Crystal record: MnFe11Ir4 (Pm-3m)

MnFe11Ir4 was derived from Fe3Ir (Fm-3m) by replacing 8.33% of the Fe by Mn in an ordered pattern.

VASP relaxed the cell in r2SCAN, with PBE PAW potentials (Mn_pv, Fe, Ir), a 500 eV cutoff, Gaussian smearing of 0.1 eV. A copy was also relaxed with PBEsol (Quantum ESPRESSO) and the machine-learned potential MACE-MPA-0.

Computing times, on virtual CPUs of a shared AMD EPYC server
Method | k-points | One run
r2SCAN (VASP) | 5×5×5 | not given
r2SCAN (GPAW) | 5×5×5 | 12 min on 8 CPUs
PBEsol (Quantum ESPRESSO) | 5×5×5 | not given
OFR2 (VASP) | 5×5×5 | not given
MACE-MPA-0 | n/a | under 1 s on 1 CPU
PBEsol+DMFT (w2dynamics) | 6×6×6 | not given
One run is the wall time to compute the 16-atom cell from scratch, at fixed geometry with those k-points, plus any analysis of its bands, orbitals and charges, which differs between methods. DMFT's k-points and times are for primitive cells, which can have fewer atoms, and one run covers its bands and all the iterations of its loop.

r2SCAN tends to overstate a metal's moments. The formation energy's elemental references include antiferromagnetic fcc Mn. The density of states is a broadened average over interpolated bands, and can be 20% or more from the value at the Fermi level itself. The spins were started parallel, and another order may lie lower.

Property | Method and value
Formation energy (eV/atom) | r2SCAN gives −0.141, PBEsol gives 0.020, MACE-MPA-0 gives 0.014
Spin moment per atom (μB) | r2SCAN gives 2.44, PBEsol gives 2.18
Volume per atom (Å³) | r2SCAN gives 12.86, PBEsol gives 12.24, MACE-MPA-0 gives 12.91
Bulk modulus (GPa) | MACE-MPA-0 gives 171
Density of states within 0.4 eV of E_F (states/eV per atom) | r2SCAN gives 0.56, PBEsol gives 0.91

It has no band gap in r2SCAN, and the states at the Fermi level are mainly Fe d. Dynamical mean-field theory (PBEsol+DMFT in w2dynamics; U = 6.6 eV and J = 0.82 eV on Fe d; U = 6 eV and J = 0.76 eV on Mn d) describes the paramagnet at 600 K. Such results depend on U and J. The paramagnet is a bad metal, in which d electrons of Mn and Fe scatter too strongly to form quasiparticles, so it has no mass enhancement. It has unscreened d moments of up to 3.3 μB.

At 0 K, MACE-MPA-0 finds no imaginary vibration at the zone centre. Its r2SCAN energy of mixing from Fe3Ir and Mn3Ir in the Fm-3m structure is +21 meV/atom.

data_MnFe11Ir4
_symmetry_space_group_name_H-M 'Pm-3m'
_symmetry_Int_Tables_number 221
_cell_length_a 5.903
_cell_length_b 5.903
_cell_length_c 5.903
_cell_angle_alpha 90
_cell_angle_beta 90
_cell_angle_gamma 90
loop_
_atom_site_label
_atom_site_fract_x
_atom_site_fract_y
_atom_site_fract_z
Mn1 0 0 0
Fe1 0 0.5 0.5
Fe2 0.2527 0.2527 0.2527
Ir1 0.5 0.5 0.5
Ir2 0 0 0.5